Relaxed structures: ZrVMo2N4

In ZrVMo2N4, every Zr atom was replaced by Ti or Hf. Each began in the structure of ZrVMo2N4, and the atoms and the lattice relaxed within its symmetry.

ZrVMo2N4 (P3m1), unstable to distortion according to a learned potential, relaxed in PBEsol (Quantum ESPRESSO):
{"group": "P3m1", "cell": {"a": 2.858, "c": 11.253}, "sites": [["Mo", "1a", 0, 0, 0.0053], ["Mo", "1a", 0, 0, 0.255], ["N", "1b", "1/3", "2/3", 0.3813], ["N", "1b", "1/3", "2/3", 0.8849], ["N", "1c", "2/3", "1/3", 0.1324], ["N", "1c", "2/3", "1/3", 0.6025], ["V", "1a", 0, 0, 0.4945], ["Zr", "1a", 0, 0, 0.7441]]}

ZrVMo2N4 (P3m1), unstable to distortion according to a learned potential, relaxed in optPBE-vdW (VASP):
{"group": "P3m1", "cell": {"a": 2.905, "c": 11.378}, "sites": [["Mo", "1a", 0, 0, 0.005], ["Mo", "1a", 0, 0, 0.2551], ["N", "1b", "1/3", "2/3", 0.3819], ["N", "1b", "1/3", "2/3", 0.8842], ["N", "1c", "2/3", "1/3", 0.1324], ["N", "1c", "2/3", "1/3", 0.6028], ["V", "1a", 0, 0, 0.4946], ["Zr", "1a", 0, 0, 0.744]]}

TiVMo2N4 (P3m1), relaxed in r2SCAN (VASP):
{"group": "P3m1", "cell": {"a": 2.84, "c": 10.984}, "sites": [["Mo", "1a", 0, 0, 0.256], ["Mo", "1a", 0, 0, 0.9965], ["N", "1b", "1/3", "2/3", 0.3889], ["N", "1b", "1/3", "2/3", 0.8641], ["N", "1c", "2/3", "1/3", 0.1277], ["N", "1c", "2/3", "1/3", 0.6196], ["Ti", "1a", 0, 0, 0.7442], ["V", "1a", 0, 0, 0.503]]}

TiVMo2N4 (P3m1), relaxed in PBEsol (Quantum ESPRESSO):
{"group": "P3m1", "cell": {"a": 2.811, "c": 10.941}, "sites": [["Mo", "1a", 0, 0, 0.2557], ["Mo", "1a", 0, 0, 0.9969], ["N", "1b", "1/3", "2/3", 0.3868], ["N", "1b", "1/3", "2/3", 0.8666], ["N", "1c", "2/3", "1/3", 0.1274], ["N", "1c", "2/3", "1/3", 0.6191], ["Ti", "1a", 0, 0, 0.7444], ["V", "1a", 0, 0, 0.503]]}

TiVMo2N4 (P3m1), relaxed in optPBE-vdW (VASP):
{"group": "P3m1", "cell": {"a": 2.856, "c": 11.062}, "sites": [["Mo", "1a", 0, 0, 0.2559], ["Mo", "1a", 0, 0, 0.9966], ["N", "1b", "1/3", "2/3", 0.3876], ["N", "1b", "1/3", "2/3", 0.8653], ["N", "1c", "2/3", "1/3", 0.1275], ["N", "1c", "2/3", "1/3", 0.6196], ["Ti", "1a", 0, 0, 0.7443], ["V", "1a", 0, 0, 0.5031]]}

HfVMo2N4 (P3m1), unstable to distortion according to a learned potential, relaxed in PBEsol (Quantum ESPRESSO):
{"group": "P3m1", "cell": {"a": 2.856, "c": 11.192}, "sites": [["Hf", "1a", 0, 0, 0.7442], ["Mo", "1a", 0, 0, 0.0045], ["Mo", "1a", 0, 0, 0.2553], ["N", "1b", "1/3", "2/3", 0.3822], ["N", "1b", "1/3", "2/3", 0.8804], ["N", "1c", "2/3", "1/3", 0.1314], ["N", "1c", "2/3", "1/3", 0.6067], ["V", "1a", 0, 0, 0.4954]]}

HfVMo2N4 (P3m1), unstable to distortion according to a learned potential, relaxed in optPBE-vdW (VASP):
{"group": "P3m1", "cell": {"a": 2.903, "c": 11.305}, "sites": [["Hf", "1a", 0, 0, 0.744], ["Mo", "1a", 0, 0, 0.004], ["Mo", "1a", 0, 0, 0.2555], ["N", "1b", "1/3", "2/3", 0.3832], ["N", "1b", "1/3", "2/3", 0.8785], ["N", "1c", "2/3", "1/3", 0.1313], ["N", "1c", "2/3", "1/3", 0.608], ["V", "1a", 0, 0, 0.4955]]}

TiVMo2N4 (P3m1), held on the lattice of ZrVMo2N4, relaxed in r2SCAN (VASP):
{"group": "P3m1", "cell": {"a": 2.887, "c": 11.306}, "sites": [["Mo", "1a", 0, 0, 0.2555], ["Mo", "1a", 0, 0, 0.9968], ["N", "1b", "1/3", "2/3", 0.3885], ["N", "1b", "1/3", "2/3", 0.8647], ["N", "1c", "2/3", "1/3", 0.1281], ["N", "1c", "2/3", "1/3", 0.6193], ["Ti", "1a", 0, 0, 0.7446], ["V", "1a", 0, 0, 0.5026]]}

TiVMo2N4 (P3m1), held on the lattice of ZrVMo2N4, relaxed in PBEsol (Quantum ESPRESSO):
{"group": "P3m1", "cell": {"a": 2.858, "c": 11.253}, "sites": [["Mo", "1a", 0, 0, 0.2553], ["Mo", "1a", 0, 0, 0.9973], ["N", "1b", "1/3", "2/3", 0.3857], ["N", "1b", "1/3", "2/3", 0.8679], ["N", "1c", "2/3", "1/3", 0.1278], ["N", "1c", "2/3", "1/3", 0.6185], ["Ti", "1a", 0, 0, 0.7449], ["V", "1a", 0, 0, 0.5027]]}

TiVMo2N4 (P3m1), held on the lattice of ZrVMo2N4, relaxed in optPBE-vdW (VASP):
{"group": "P3m1", "cell": {"a": 2.905, "c": 11.378}, "sites": [["Mo", "1a", 0, 0, 0.2555], ["Mo", "1a", 0, 0, 0.9969], ["N", "1b", "1/3", "2/3", 0.3868], ["N", "1b", "1/3", "2/3", 0.8663], ["N", "1c", "2/3", "1/3", 0.1278], ["N", "1c", "2/3", "1/3", 0.6192], ["Ti", "1a", 0, 0, 0.7447], ["V", "1a", 0, 0, 0.5028]]}
